Tetragonal CrPd2Ag from first principles

This crystal was derived from CrPd2Au (P4/mmm) by replacing Au by Ag.

Method
The geometry is from PBEsol (VASP, 500 eV cutoff) under symmetry constraints. Single-point runs followed with the hybrid HSE06 (our DFT code). Values from the machine-learned potential PET-OMat-S follow a separate relaxation.

Computing times, on virtual CPUs of a shared AMD EPYC server
Method | k-points | One run
PBEsol (VASP) | 10×10×11 | not given
OFR2 (VASP) | 10×10×11 | not given
r2SCAN (our DFT code) | 10×10×11 | 47 s on 1 CPU
HSE06 (our DFT code) | 8×8×9 | 43 s on 8 CPUs
PET-OMat-S | n/a | under 1 s on 1 CPU
PBEsol+DMFT (w2dynamics) | 16×16×16 | not given
One run is the wall time to compute the 4-atom cell from scratch, at fixed geometry with those k-points, plus any analysis of its bands, orbitals and charges, which differs between methods. DMFT's k-points and times are for primitive cells, which can have fewer atoms, and one run covers its bands and all the iterations of its loop.

The anisotropy is the energy with the spins across an axis, as a mean over such directions, less that with them along it. Here that axis is the crystal's main axis of symmetry. It is the spin-orbit part alone, with no dipolar or shape energy, for a perfectly ordered crystal at 0 K, from the magnetic force theorem on a finer k-mesh than the one listed (in the first method, 16×16×17). In tests on 17 metals, PBEsol gave the measured sign for 16, but came within a factor of two for only 10. HSE06 tends to make a metal's bands too wide and its moments too large, so a GGA is often nearer to measurement. The spins were started parallel, and another order may lie lower. A review of the runs doubts the magnetocrystalline anisotropy (positive for an easy axis) and magnetocrystalline anisotropy per volume (positive for an easy axis) from PBEsol (VASP), as the k-mesh, or the interpolation on it, may be too coarse.

Structure
The crystal is tetragonal (P4/mmm). Its primitive cell in POSCAR format:
CrPd2Ag
1.0
3.9794 0 0
0 3.9794 0
0 0 3.7342
Cr Pd Ag
1 2 1
Direct
0 0 0
0 0.5 0.5
0.5 0 0.5
0.5 0.5 0

Properties
Property | Method and value
Formation energy (eV/atom) | PBEsol gives 0.049, PET-OMat-S gives 0.003
Spin moment per atom (μB) | PBEsol gives 0.85, HSE06 gives 0.98
Volume per atom (Å³) | PBEsol gives 14.78, PET-OMat-S gives 15.63
Magnetocrystalline anisotropy (positive for an easy axis), in meV/atom | PBEsol gives 0.001
Magnetocrystalline anisotropy per volume (positive for an easy axis), in MJ/m³ | PBEsol gives 0.01

It has no band gap in PBEsol, and the states at the Fermi level are mainly Cr d and Pd d. It has none in HSE06 either. Dynamical mean-field theory (PBEsol+DMFT in w2dynamics; U = 4.5 eV and J = 0.7 eV on Cr d; U = 5.1 eV and J = 0.7 eV on Pd d) describes the paramagnet at 600 K. Such results depend on U and J. The paramagnet is a bad metal, in which d electrons of Cr scatter too strongly to form quasiparticles, so it has no mass enhancement. It has unscreened d moments of up to 4.3 μB.

Stability
At 0 K, PBEsol finds no imaginary vibration at the zone centre. In PBEsol it is unstable against its elements.